Relaxed structures: LaYO3

A uniaxial stress strained LaYO3 along [0001]. Positive strain is tensile. The atoms and the rest of the lattice relaxed, so that the only stress is the imposed one.

LaYO3 (P3m1), -0.75% uniaxial strain along [0001], relaxed in PBEsol (GPAW):
{"group": "P3m1", "cell": {"a": 3.786, "c": 5.868}, "sites": [["La", "1c", "2/3", "1/3", 0.2307], ["O", "1a", 0, 0, 0.3667], ["O", "1b", "1/3", "2/3", 0.9974], ["O", "1c", "2/3", "1/3", 0.6657], ["Y", "1a", 0, 0, 0.7395]]}

LaYO3 (P3m1), +0.75% uniaxial strain along [0001], relaxed in PBEsol (GPAW):
{"group": "P3m1", "cell": {"a": 3.772, "c": 5.957}, "sites": [["La", "1c", "2/3", "1/3", 0.2313], ["O", "1a", 0, 0, 0.3683], ["O", "1b", "1/3", "2/3", 0.9979], ["O", "1c", "2/3", "1/3", 0.6643], ["Y", "1a", 0, 0, 0.7382]]}

LaYO3 (P3m1), +1.5% uniaxial strain along [0001], relaxed in PBEsol (GPAW) (doubtful):
{"group": "P3m1", "cell": {"a": 3.766, "c": 6.001}, "sites": [["La", "1c", "2/3", "1/3", 0.2315], ["O", "1a", 0, 0, 0.369], ["O", "1b", "1/3", "2/3", 0.9981], ["O", "1c", "2/3", "1/3", 0.6637], ["Y", "1a", 0, 0, 0.7376]]}

LaYO3 (P3m1), +1.5% uniaxial strain along [0001], other dimensions held, relaxed in PBEsol (GPAW):
{"group": "P3m1", "cell": {"a": 3.779, "c": 6.001}, "sites": [["La", "1c", "2/3", "1/3", 0.2315], ["O", "1a", 0, 0, 0.3687], ["O", "1b", "1/3", "2/3", 0.9988], ["O", "1c", "2/3", "1/3", 0.6641], ["Y", "1a", 0, 0, 0.737]]}
